Relaxed structures: BaSrTi2O6

A uniaxial stress strained BaSrTi2O6 along [001]. Positive strain is tensile. The atoms and the rest of the lattice relaxed, so that the only stress is the imposed one.

BaSrTi2O6 (P4/mmm), -1.5% uniaxial strain along [001], relaxed in PBE (VASP):
{"group": "P4/mmm", "cell": {"a": 4.004, "c": 7.853}, "sites": [["Ba", "1c", 0.5, 0.5, 0], ["O", "1a", 0, 0, 0], ["O", "1b", 0, 0, 0.5], ["O", "4i", 0, 0.5, 0.2586], ["Sr", "1d", 0.5, 0.5, 0.5], ["Ti", "2g", 0, 0, 0.2548]]}

BaSrTi2O6 (P4/mmm), -0.75% uniaxial strain along [001], relaxed in PBE (VASP):
{"group": "P4/mmm", "cell": {"a": 3.996, "c": 7.913}, "sites": [["Ba", "1c", 0.5, 0.5, 0], ["O", "1a", 0, 0, 0], ["O", "1b", 0, 0, 0.5], ["O", "4i", 0, 0.5, 0.2586], ["Sr", "1d", 0.5, 0.5, 0.5], ["Ti", "2g", 0, 0, 0.2551]]}

BaSrTi2O6 (P4/mmm), +0.75% uniaxial strain along [001], relaxed in PBE (VASP):
{"group": "P4/mmm", "cell": {"a": 3.981, "c": 8.032}, "sites": [["Ba", "1c", 0.5, 0.5, 0], ["O", "1a", 0, 0, 0], ["O", "1b", 0, 0, 0.5], ["O", "4i", 0, 0.5, 0.2586], ["Sr", "1d", 0.5, 0.5, 0.5], ["Ti", "2g", 0, 0, 0.2555]]}

BaSrTi2O6 (P4/mmm), +1.5% uniaxial strain along [001], relaxed in PBE (VASP):
{"group": "P4/mmm", "cell": {"a": 3.974, "c": 8.092}, "sites": [["Ba", "1c", 0.5, 0.5, 0], ["O", "1a", 0, 0, 0], ["O", "1b", 0, 0, 0.5], ["O", "4i", 0, 0.5, 0.2587], ["Sr", "1d", 0.5, 0.5, 0.5], ["Ti", "2g", 0, 0, 0.2558]]}

BaSrTi2O6 (P4/mmm), +1.5% uniaxial strain along [001], other dimensions held, relaxed in PBE (VASP):
{"group": "P4/mmm", "cell": {"a": 3.988, "c": 8.092}, "sites": [["Ba", "1c", 0.5, 0.5, 0], ["O", "1a", 0, 0, 0], ["O", "1b", 0, 0, 0.5], ["O", "4i", 0, 0.5, 0.2587], ["Sr", "1d", 0.5, 0.5, 0.5], ["Ti", "2g", 0, 0, 0.2558]]}
